Relaxed structures: SrNbO3

In SrNbO3 at 20 GPa, every Sr atom was replaced by Ca or Ba. Each began in the structure of SrNbO3, and the atoms and the lattice relaxed at 20 GPa within its symmetry.

CaNbO3 (Pm-3m), at 20 GPa, relaxed in r2SCAN (VASP):
{"group": "Pm-3m", "cell": {"a": 3.884}, "sites": [["Ca", "1a", 0, 0, 0], ["Nb", "1b", 0.5, 0.5, 0.5], ["O", "3c", 0, 0.5, 0.5]]}

CaNbO3 (Pm-3m), at 20 GPa, relaxed in PBEsol (VASP):
{"group": "Pm-3m", "cell": {"a": 3.867}, "sites": [["Ca", "1a", 0, 0, 0], ["Nb", "1b", 0.5, 0.5, 0.5], ["O", "3c", 0, 0.5, 0.5]]}

BaNbO3 (Pm-3m), at 20 GPa, relaxed in r2SCAN (VASP):
{"group": "Pm-3m", "cell": {"a": 3.98}, "sites": [["Ba", "1a", 0, 0, 0], ["Nb", "1b", 0.5, 0.5, 0.5], ["O", "3c", 0, 0.5, 0.5]]}

BaNbO3 (Pm-3m), at 20 GPa, relaxed in PBEsol (VASP):
{"group": "Pm-3m", "cell": {"a": 3.954}, "sites": [["Ba", "1a", 0, 0, 0], ["Nb", "1b", 0.5, 0.5, 0.5], ["O", "3c", 0, 0.5, 0.5]]}
